Orthorhombic InPd4Sb3 from first principles

The starting structure is a calculated one, made by putting other elements into a structure from the Materials Project or the Crystallography Open Database and relaxing it with the learned potential PET-OMat.

r2SCAN: meta-GGA DFT, gave the structure
HSE06: hybrid DFT, relaxed for itself
PBEsol: plane-wave DFT, relaxed for itself

Computing times, on virtual CPUs of a shared AMD EPYC server
Method | k-points | One run
r2SCAN | 10×10×10 | 3 min on 2 CPUs
PBEsol | 10×10×10 | 3.5 min on 1 CPU
r2SCAN+SOC | 10×10×10 | 5.4 min on 6 CPUs
HSE06 | 8×8×8 | 76 s on 16 CPUs
PBEsol+DMFT (w2dynamics) | 8×8×8 | not given
One run is the wall time to compute the 8-atom cell from scratch, at fixed geometry with those k-points, plus any analysis of its bands, orbitals and charges, which differs between methods. DMFT's k-points and times are for primitive cells, which can have fewer atoms, and one run covers its bands and all the iterations of its loop.

HSE06 tends to make a metal's bands too wide and its moments too large, so a GGA is often nearer to measurement. The density of states is a broadened average over interpolated bands, and can be 20% or more from the value at the Fermi level itself.

The crystal is orthorhombic (Imm2). Its primitive cell in JSON:
{"lattice_angstrom": [[4.0794, 0.0, 0.0], [-2.0397, 5.6807, 3.5152], [2.0397, -5.6807, 3.5152]], "species": ["Pd", "Pd", "Pd", "Pd", "In", "Sb", "Sb", "Sb"], "fractional": [[0.8756, 0.8741, 0.1229], [0.1244, 0.1229, 0.8741], [0.6269, 0.6083, 0.3544], [0.3731, 0.3544, 0.6083], [0.0, 0.6528, 0.6528], [0.5, 0.1579, 0.1579], [0.7391, 0.0624, 0.5843], [0.2609, 0.5843, 0.0624]]}

At 0 K, PBEsol finds no imaginary vibration at the zone centre, though the machine-learned potential PET-MAD-S 1.6 finds almost no stiffness against one strain.

Formation energy (eV/atom): r2SCAN gives −0.479, HSE06 gives −0.620, PBEsol gives −0.473
Volume per atom (Å³): r2SCAN gives 20.37, HSE06 gives 20.16, PBEsol gives 19.92
Bulk modulus (GPa): r2SCAN gives 116, PBEsol gives 122
Density of states within 0.4 eV of E_F (states/eV per atom): r2SCAN gives 0.42, HSE06 gives 0.32, PBEsol gives 0.45

It has no band gap in r2SCAN. It has none in HSE06 either. Dynamical mean-field theory (PBEsol+DMFT in w2dynamics; U = 5.1 eV and J = 0.7 eV on Pd d; a static U of 2 eV on Sb p) describes the paramagnet at 600 K. Such results depend on U and J, and some true Mott insulators stay metals. The paramagnet is a Fermi liquid. It has a mass enhancement of 1.0 and no large unscreened d moment.